Relaxed structures: Re2AlB2

Films of Re2AlB2 with (110) faces were cut to different thicknesses. Each has the bulk's composition, and bare surfaces. The in-plane lattice was held at the bulk's, and all atoms relaxed.

The (110) surface of Re2AlB2 (Cmmm), 5.9 Å film, relaxed in r2SCAN (VASP):
10
Lattice="3.0241 0 0 0 5.9609 0 0 0 18.0606" pbc="T T F"
Re 1.512 1.297 6.688
B 0 2.857 6.976
Al 0 5.18 7.34
B 0 1.509 8.21
Re 1.512 3.322 8.63
Re 1.512 0.329 9.431
B 0 2.143 9.85
Al 0 4.433 10.721
B 0 0.795 11.085
Re 1.512 2.354 11.372

The (110) surface of Re2AlB2 (Cmmm), 5.9 Å film, relaxed in PBEsol (Quantum ESPRESSO):
10
Lattice="3.007 0 0 0 5.9613 0 0 0 18.0606" pbc="T T F"
Re 1.503 1.399 6.716
B 0 2.968 7.036
Al 0 5.217 7.2
B 0 1.557 8.212
Re 1.503 3.398 8.715
Re 1.503 0.253 9.346
B 0 2.095 9.849
Al 0 4.396 10.86
B 0 0.683 11.024
Re 1.503 2.253 11.344

The (110) surface of Re2AlB2 (Cmmm), 8.8 Å film, relaxed in r2SCAN (VASP):
15
Lattice="3.0241 0 0 0 5.9609 0 0 0 20.9962" pbc="T T F"
Re 1.512 1.281 6.688
B 0 2.819 6.94
Al 0 5.173 7.349
B 0 1.51 8.21
Re 1.512 3.304 8.618
Re 1.512 0.376 9.476
B 0 2.155 9.89
Al 0 4.421 10.498
B 0 0.726 11.106
Re 1.512 2.506 11.521
Re 1.512 5.538 12.378
B 0 1.372 12.787
Al 0 3.67 13.647
B 0 0.062 14.057
Re 1.512 1.601 14.308

The (110) surface of Re2AlB2 (Cmmm), 8.8 Å film, relaxed in PBEsol (Quantum ESPRESSO):
15
Lattice="3.007 0 0 0 5.9613 0 0 0 20.9962" pbc="T T F"
Re 1.503 1.289 6.712
B 0 2.828 6.954
Al 0 5.164 7.306
B 0 1.518 8.23
Re 1.503 3.307 8.627
Re 1.503 0.368 9.475
B 0 2.154 9.897
Al 0 4.422 10.498
B 0 0.728 11.099
Re 1.503 2.514 11.522
Re 1.503 5.536 12.37
B 0 1.364 12.766
Al 0 3.679 13.69
B 0 0.054 14.042
Re 1.503 1.593 14.284

The (110) surface of Re2AlB2 (Cmmm), 11.7 Å film, relaxed in r2SCAN (VASP):
20
Lattice="3.0241 0 0 0 5.9609 0 0 0 23.9319" pbc="T T F"
Re 1.512 1.296 6.685
B 0 2.836 6.936
Al 0 5.183 7.331
B 0 1.52 8.194
Re 1.512 3.315 8.636
Re 1.512 0.385 9.473
B 0 2.153 9.873
Al 0 4.435 10.498
B 0 0.738 11.096
Re 1.512 2.493 11.533
Re 1.512 5.58 12.399
B 0 1.373 12.836
Al 0 3.638 13.434
B 0 5.919 14.059
Re 1.512 1.727 14.458
Re 1.512 4.757 15.296
B 0 0.592 15.738
Al 0 2.89 16.601
B 0 5.237 16.996
Re 1.512 0.816 17.247

The (110) surface of Re2AlB2 (Cmmm), 11.7 Å film, relaxed in PBEsol (Quantum ESPRESSO):
20
Lattice="3.007 0 0 0 5.9613 0 0 0 23.9319" pbc="T T F"
Re 1.503 1.296 6.713
B 0 2.836 6.955
Al 0 5.168 7.29
B 0 1.522 8.218
Re 1.503 3.314 8.646
Re 1.503 0.379 9.479
B 0 2.15 9.883
Al 0 4.435 10.503
B 0 0.742 11.1
Re 1.503 2.492 11.536
Re 1.503 5.582 12.396
B 0 1.37 12.832
Al 0 3.639 13.429
B 0 5.923 14.049
Re 1.503 1.733 14.453
Re 1.503 4.759 15.286
B 0 0.589 15.713
Al 0 2.905 16.642
B 0 5.237 16.977
Re 1.503 0.816 17.219
